Tetragonal Pb3ZrSn2O9 from first principles

Pb3ZrSn2O9 was derived from Pb3ZrTi2O9 (P4/mmm; itself made from PbTiO3 by substitution) by replacing Ti by Sn.

LDA: plane-wave DFT (VASP), gave the structure
MACE-MPA-0: machine-learned potential, relaxed for itself

Computing times, on virtual CPUs of a shared server
Method | k-points | One run
LDA (VASP) | 6×6×2 | 2.9 min on 1 CPU
MACE-MPA-0 | n/a | under 1 s on 1 CPU
One run is the wall time to compute the 15-atom cell from scratch, at fixed geometry with those k-points, plus any analysis of its bands, orbitals and charges, which differs between methods.

A machine-learned potential finds that this structure, once disturbed, distorts and gains at least 33 meV per atom. Spin-orbit coupling is left out of the properties listed below, though the crystal holds Pb.

The crystal is tetragonal (P4/mmm). Its primitive cell in fractional coordinates:
a, b, c = 4.077, 4.077, 12.14 Å; α, β, γ = 90°, 90°, 90°
O 0.5 0 0.1661
O 0.5 0.5 0
O 0 0.5 0.1661
O 0.5 0 0.5
O 0.5 0.5 0.3305
O 0 0.5 0.5
O 0.5 0 0.8339
O 0.5 0.5 0.6695
O 0 0.5 0.8339
Sn 0.5 0.5 0.1656
Sn 0.5 0.5 0.8344
Zr 0.5 0.5 0.5
Pb 0 0 0
Pb 0 0 0.3302
Pb 0 0 0.6698

Zr has 6 O at 2.04 to 2.06 Å; Sn has 6 O at 2.00 to 2.04 Å.

At 0 K, MACE-MPA-0 finds it unstable, with imaginary vibration at the zone centre (down to 121i cm⁻¹).

Property | Method and value
Band gap (eV) | LDA gives 2.19
Formation energy (eV/atom) | LDA gives −2.074, MACE-MPA-0 gives −1.849
Volume per atom (Å³) | LDA gives 13.45, MACE-MPA-0 gives 14.29
Harmonic-mean electron mass (m_e) | LDA gives 0.350
Harmonic-mean hole mass (m_e) | LDA gives 1.62

In LDA the gap is indirect; the valence edge is mainly O p; the conduction edge is mainly Sn s.